Relaxed structures: Li2TaNbO6

Superlattices of Li2TaNbO6 and Na2TaNbO6 were built with (0001) interfaces. Each has n planes of Li and then n of Na, and n was varied. Each stands free: its atoms and lattice relaxed, so the two kinds of layer share one in-plane lattice. The two pure crystals are given unstrained, in the same structure.

NaLiTaNbO6 (R3), 1 + 1 superlattice, relaxed in r2SCAN (VASP):
{"group": "R3", "cell": {"a": 5.326, "c": 13.82}, "sites": [["Li", "3a", 0, 0, 0.2158], ["Na", "3a", 0, 0, 0.7352], ["Nb", "3a", 0, 0, 0.5029], ["O", "9b", 0.004, 0.3917, 0.2659], ["O", "9b", 0.0101, 0.5863, 0.7681], ["Ta", "3a", 0, 0, 0.0001]]}

NaLiTaNbO6 (R3), 1 + 1 superlattice, relaxed in PBEsol (VASP):
{"group": "R3", "cell": {"a": 5.336, "c": 13.764}, "sites": [["Li", "3a", 0, 0, 0.2175], ["Na", "3a", 0, 0, 0.7394], ["Nb", "3a", 0, 0, 0.5038], ["O", "9b", 0.0042, 0.3949, 0.2647], ["O", "9b", 0.0095, 0.5816, 0.767], ["Ta", "3a", 0, 0, 0.0006]]}

NaLiTaNbO6 (R3), 2 + 2 superlattice, relaxed in r2SCAN (VASP):
{"group": "R3", "cell": {"a": 5.328, "c": 27.596}, "sites": [["Li", "3a", 0, 0, 0.3612], ["Li", "3a", 0, 0, 0.6084], ["Na", "3a", 0, 0, 0.1177], ["Na", "3a", 0, 0, 0.867], ["Nb", "3a", 0, 0, 0.2524], ["Nb", "3a", 0, 0, 0.7488], ["O", "9b", 0.058, 0.3399, 0.716], ["O", "9b", 0.0593, 0.721, 0.9671], ["O", "9b", 0.0894, 0.7466, 0.466], ["O", "9b", 0.0915, 0.3411, 0.2174], ["Ta", "3a", 0, 0, 0.0013], ["Ta", "3a", 0, 0, 0.5002]]}

NaLiTaNbO6 (R3), 2 + 2 superlattice, relaxed in PBEsol (VASP):
{"group": "R3", "cell": {"a": 5.339, "c": 27.485}, "sites": [["Li", "3a", 0, 0, 0.3909], ["Li", "3a", 0, 0, 0.6388], ["Na", "3a", 0, 0, 0.131], ["Na", "3a", 0, 0, 0.8801], ["Nb", "3a", 0, 0, 0.2509], ["Nb", "3a", 0, 0, 0.7472], ["O", "9b", 0.0053, 0.6085, 0.3667], ["O", "9b", 0.0063, 0.3946, 0.6179], ["O", "9b", 0.0071, 0.4292, 0.1165], ["O", "9b", 0.0096, 0.5823, 0.8679], ["Ta", "3a", 0, 0, 0.4996], ["Ta", "3a", 0, 0, 0.9982]]}
